Relaxed structures: Ag5Cu2Al7

The amount of Hg in Ag5Cu2Al7 was varied, by putting it in place of one Al atom (site 4 of 4) in cells of 56 and 14 atoms. In each cell the atoms and the lattice relaxed.

Ag5Cu2Al7 (P-6m2), relaxed in HISS (our DFT code):
{"group": "P-6m2", "cell": {"a": 2.899, "c": 30.309}, "sites": [["Ag", "1e", "2/3", "1/3", 0], ["Ag", "2i", "2/3", "1/3", 0.1481], ["Ag", "2i", "2/3", "1/3", 0.2964], ["Al", "1b", 0, 0, 0.5], ["Al", "2g", 0, 0, 0.074], ["Al", "2g", 0, 0, 0.2222], ["Al", "2g", 0, 0, 0.3706], ["Cu", "2i", "2/3", "1/3", 0.4351]]}

Ag5Cu2Al7 (P-6m2), relaxed in LDA (CP2K):
{"group": "P-6m2", "cell": {"a": 2.862, "c": 29.616}, "sites": [["Ag", "1e", "2/3", "1/3", 0], ["Ag", "2i", "2/3", "1/3", 0.1478], ["Ag", "2i", "2/3", "1/3", 0.2964], ["Al", "1b", 0, 0, 0.5], ["Al", "2g", 0, 0, 0.0739], ["Al", "2g", 0, 0, 0.2221], ["Al", "2g", 0, 0, 0.3708], ["Cu", "2i", "2/3", "1/3", 0.4352]]}

Hg substituting for Al (site 4 of 4) in Ag5Cu2Al7 (P-6m2), 3.57% Hg, relaxed in r2SCAN (our DFT code):
{"group": "P-6m2", "cell": {"a": 5.787, "c": 30.237}, "sites": [["Ag", "1c", "1/3", "2/3", 0], ["Ag", "2h", "1/3", "2/3", 0.1477], ["Ag", "2h", "1/3", "2/3", 0.2949], ["Ag", "3j", 0.3333, 0.1666, 0], ["Ag", "6n", 0.3327, 0.1664, 0.2958], ["Ag", "6n", 0.3332, 0.1666, 0.1476], ["Al", "2g", 0, 0, 0.0738], ["Al", "2g", 0, 0, 0.2217], ["Al", "2g", 0, 0, 0.3717], ["Al", "3k", 0.0021, 0.501, 0.5], ["Al", "6n", 0.0025, 0.5013, 0.369], ["Al", "6n", 0.5, 0, 0.0738], ["Al", "6n", 0.5004, 0.0008, 0.2215], ["Cu", "2h", "1/3", "2/3", 0.4342], ["Cu", "6n", 0.3598, 0.1799, 0.4329], ["Hg", "1b", 0, 0, 0.5]]}

Hg substituting for Al (site 4 of 4) in Ag5Cu2Al7 (P-6m2), 3.57% Hg, relaxed in PBEsol (our DFT code):
{"group": "P-6m2", "cell": {"a": 5.776, "c": 29.987}, "sites": [["Ag", "1c", "1/3", "2/3", 0], ["Ag", "2h", "1/3", "2/3", 0.1475], ["Ag", "2h", "1/3", "2/3", 0.2945], ["Ag", "3j", 0.3333, 0.1667, 0], ["Ag", "6n", 0.3327, 0.1663, 0.2955], ["Ag", "6n", 0.3332, 0.1666, 0.1474], ["Al", "2g", 0, 0, 0.0737], ["Al", "2g", 0, 0, 0.2214], ["Al", "2g", 0, 0, 0.3715], ["Al", "3k", 0.0028, 0.5014, 0.5], ["Al", "6n", 0.0027, 0.5013, 0.3685], ["Al", "6n", 0.5, 0, 0.0737], ["Al", "6n", 0.5004, 0.0009, 0.2213], ["Cu", "2h", "1/3", "2/3", 0.4338], ["Cu", "6n", 0.3596, 0.1798, 0.4327], ["Hg", "1b", 0, 0, 0.5]]}

Hg substituting for Al (site 4 of 4) in Ag5Cu2Al7 (P-6m2), 3.57% Hg, relaxed in HSE06 (our DFT code):
{"group": "P-6m2", "cell": {"a": 5.828, "c": 30.385}, "sites": [["Ag", "1c", "1/3", "2/3", 0], ["Ag", "2h", "1/3", "2/3", 0.1473], ["Ag", "2h", "1/3", "2/3", 0.2943], ["Ag", "3j", 0.3333, 0.1666, 0], ["Ag", "6n", 0.3329, 0.1664, 0.2951], ["Ag", "6n", 0.3332, 0.1666, 0.1473], ["Al", "2g", 0, 0, 0.0736], ["Al", "2g", 0, 0, 0.2212], ["Al", "2g", 0, 0, 0.3706], ["Al", "3k", 0.0021, 0.501, 0.5], ["Al", "6n", 0.0023, 0.5012, 0.3683], ["Al", "6n", 0.5, 0, 0.0736], ["Al", "6n", 0.5004, 0.0007, 0.221], ["Cu", "2h", "1/3", "2/3", 0.4337], ["Cu", "6n", 0.3573, 0.1787, 0.4325], ["Hg", "1b", 0, 0, 0.5]]}

Hg substituting for Al (site 4 of 4) in Ag5Cu2Al7 (P-6m2), 3.57% Hg, relaxed in HISS (our DFT code):
{"group": "P-6m2", "cell": {"a": 5.812, "c": 30.376}, "sites": [["Ag", "1c", "1/3", "2/3", 0], ["Ag", "2h", "1/3", "2/3", 0.1474], ["Ag", "2h", "1/3", "2/3", 0.2945], ["Ag", "3j", 0.3333, 0.1666, 0], ["Ag", "6n", 0.3329, 0.1664, 0.2952], ["Ag", "6n", 0.3332, 0.1666, 0.1473], ["Al", "2g", 0, 0, 0.0736], ["Al", "2g", 0, 0, 0.2213], ["Al", "2g", 0, 0, 0.3707], ["Al", "3k", 0.002, 0.501, 0.5], ["Al", "6n", 0, 0.5, 0.0737], ["Al", "6n", 0.002, 0.501, 0.3685], ["Al", "6n", 0.5003, 0.0007, 0.2211], ["Cu", "2h", "1/3", "2/3", 0.4338], ["Cu", "6n", 0.3566, 0.1783, 0.4326], ["Hg", "1b", 0, 0, 0.5]]}

Hg substituting for Al (site 4 of 4) in Ag5Cu2Al7 (P-6m2), 14.3% Hg, relaxed in r2SCAN (our DFT code):
14
Lattice="2.9156 0 0 -1.4578 2.525 0 0 0 30.4743" pbc="T T T"
Ag 1.458 0.842 0
Al 0 0 2.228
Ag 1.458 0.842 4.459
Al 0 0 6.677
Ag 1.458 0.842 8.892
Al 0 0 11.128
Cu 1.458 0.842 12.99
Hg 0 0 15.237
Cu 1.458 0.842 17.485
Al 0 0 19.347
Ag 1.458 0.842 21.582
Al 0 0 23.797
Ag 1.458 0.842 26.015
Al 0 0 28.246

Hg substituting for Al (site 4 of 4) in Ag5Cu2Al7 (P-6m2), 14.3% Hg, relaxed in PBEsol (our DFT code):
14
Lattice="2.9092 0 0 -1.4546 2.5195 0 0 0 30.1647" pbc="T T T"
Ag 1.455 0.84 0
Al 0 0 2.205
Ag 1.455 0.84 4.413
Al 0 0 6.608
Ag 1.455 0.84 8.799
Al 0 0 11.013
Cu 1.455 0.84 12.866
Hg 0 0 15.082
Cu 1.455 0.84 17.298
Al 0 0 19.152
Ag 1.455 0.84 21.366
Al 0 0 23.556
Ag 1.455 0.84 25.752
Al 0 0 27.96

Hg substituting for Al (site 4 of 4) in Ag5Cu2Al7 (P-6m2), 14.3% Hg, relaxed in LDA (GPAW):
14
Lattice="2.8853 0 0 -1.4427 2.4988 0 0 0 29.7979" pbc="T T T"
Ag 1.443 0.833 0
Al 0 0 2.178
Ag 1.443 0.833 4.358
Al 0 0 6.527
Ag 1.443 0.833 8.69
Al 0 0 10.879
Cu 1.443 0.833 12.708
Hg 0 0 14.899
Cu 1.443 0.833 17.09
Al 0 0 18.918
Ag 1.443 0.833 21.108
Al 0 0 23.271
Ag 1.443 0.833 25.44
Al 0 0 27.62

Hg substituting for Al (site 4 of 4) in Ag5Cu2Al7 (P-6m2), 14.3% Hg, relaxed in HSE06 (our DFT code):
14
Lattice="2.938 0 0 -1.469 2.5444 0 0 0 30.5258" pbc="T T T"
Ag 1.469 0.848 0
Al 0 0 2.224
Ag 1.469 0.848 4.447
Al 0 0 6.664
Ag 1.469 0.848 8.875
Al 0 0 11.116
Cu 1.469 0.848 12.996
Hg 0 0 15.263
Cu 1.469 0.848 17.53
Al 0 0 19.41
Ag 1.469 0.848 21.651
Al 0 0 23.862
Ag 1.469 0.848 26.079
Al 0 0 28.302

Hg substituting for Al (site 4 of 4) in Ag5Cu2Al7 (P-6m2), 14.3% Hg, relaxed in HISS (our DFT code):
14
Lattice="2.925 0 0 -1.4625 2.5331 0 0 0 30.6009" pbc="T T T"
Ag 1.462 0.844 0
Al 0 0 2.228
Ag 1.462 0.844 4.456
Al 0 0 6.68
Ag 1.462 0.844 8.896
Al 0 0 11.146
Cu 1.462 0.844 13.032
Hg 0 0 15.3
Cu 1.462 0.844 17.568
Al 0 0 19.455
Ag 1.462 0.844 21.705
Al 0 0 23.921
Ag 1.462 0.844 26.144
Al 0 0 28.373
